Relaxed structures: V

In pure V, every V atom was replaced by Cr, Zr or W. Each began in the structure of V, and the atoms and the lattice relaxed within its symmetry.

V (Im-3m), relaxed in rev-vdW-DF2 (VASP):
{"group": "Im-3m", "cell": {"a": 2.976}, "sites": [["V", "2a", 0, 0, 0]]}
